Crystal record: BiRhF6 (R-3)

The starting structure is a calculated one from the Alexandria database (agm003764364).

How was it computed?
We optimised the atoms and lattice with plane-wave PBEsol in VASP, keeping the symmetry. We then ran the hybrid HSE06 (our DFT code) and PBEsol+SOC (VASP) on the result. For comparison we relaxed it with the machine-learned potential SevenNet-0.

Computing times, on virtual CPUs of a shared AMD EPYC server
Method | k-points | One run
PBEsol (VASP) | 6×6×6 | not given
PBEsol+SOC (VASP) | 6×6×6 | not given
r2SCAN (our DFT code) | 6×6×6 | 19 s on 1 CPU
HSE06 (our DFT code) | 3×3×3 | 27 s on 1 CPU
HISS (our DFT code) | 3×3×3 | 33 s on 1 CPU
RPA@r2SCAN (VASP) | n/a | not given
SevenNet-0 | n/a | under 1 s on 1 CPU
PBEsol+DMFT (w2dynamics) | 8×8×8 | not given
One run is the wall time to compute the 8-atom cell from scratch, at fixed geometry with those k-points, plus any analysis of its bands, orbitals and charges, which differs between methods. The RPA's time for a cell covers about twenty starts of its program, on the primitive cell and several k-meshes, which count as one run. DMFT's k-points and times are for primitive cells, which can have fewer atoms, and one run covers its bands and all the iterations of its loop.

What does the calculation predict?
Band gap (eV): PBEsol gives 1.39, HSE06 gives 3.71, PBEsol+SOC gives 1.25
Formation energy (eV/atom): PBEsol gives −1.947, SevenNet-0 gives −1.938
Volume per atom (Å³): PBEsol gives 14.80, SevenNet-0 gives 16.14
Mean static permittivity: PBEsol gives 9.2
Bulk modulus (GPa): PBEsol gives 22, SevenNet-0 gives 19
Harmonic-mean electron mass (m_e): PBEsol gives 0.996
Harmonic-mean hole mass (m_e): PBEsol gives 2.83
Mean electronic permittivity: PBEsol gives 3.81

In PBEsol the gap is indirect; the valence edge is mainly Rh d and F p. The hybrid HISS in our DFT code disagrees on the band gap, giving 4.86 eV. Dynamical mean-field theory (PBEsol+DMFT in w2dynamics; U = 4.5 eV and J = 0.67 eV on Rh d; a static U of 12 eV on F p) describes the paramagnet at 600 K. Such results depend on U and J, and a gap is typically 0.6 eV off. The paramagnet is an insulator, whose states are 87% Rh d just below the gap and 79% just above. It has a gap of about 3.2 eV and no large unscreened d moment.

What is known of its stability?
At 0 K, PBEsol finds no imaginary vibration at the zone centre. The RPA's numerical error is about 5 meV per atom in a crystal with a clear gap and 15 in one without, or at times three times that, so it doesn't resolve smaller differences. In RPA@r2SCAN (VASP), at the PBEsol geometry and so with some strain energy, this crystal's formation energy from the elements is −1.992 eV/atom.

Where are the atoms?
The crystal is trigonal (R-3). Its primitive cell in extended XYZ format, in Å:
8
Lattice="2.6316 1.5194 4.9364 -2.6316 1.5194 4.9364 0 -3.0388 4.9364" pbc="T T T"
F 1.594 -0.023 6.242
F -1.594 0.023 8.567
F -0.817 -1.369 6.242
F 0.817 1.369 8.567
F -0.777 1.392 6.242
F 0.777 -1.392 8.567
Rh 0 0 7.405
Bi 0 0 0

Bi has 6 F at 2.27 Å; Rh has 6 F at 1.97 Å.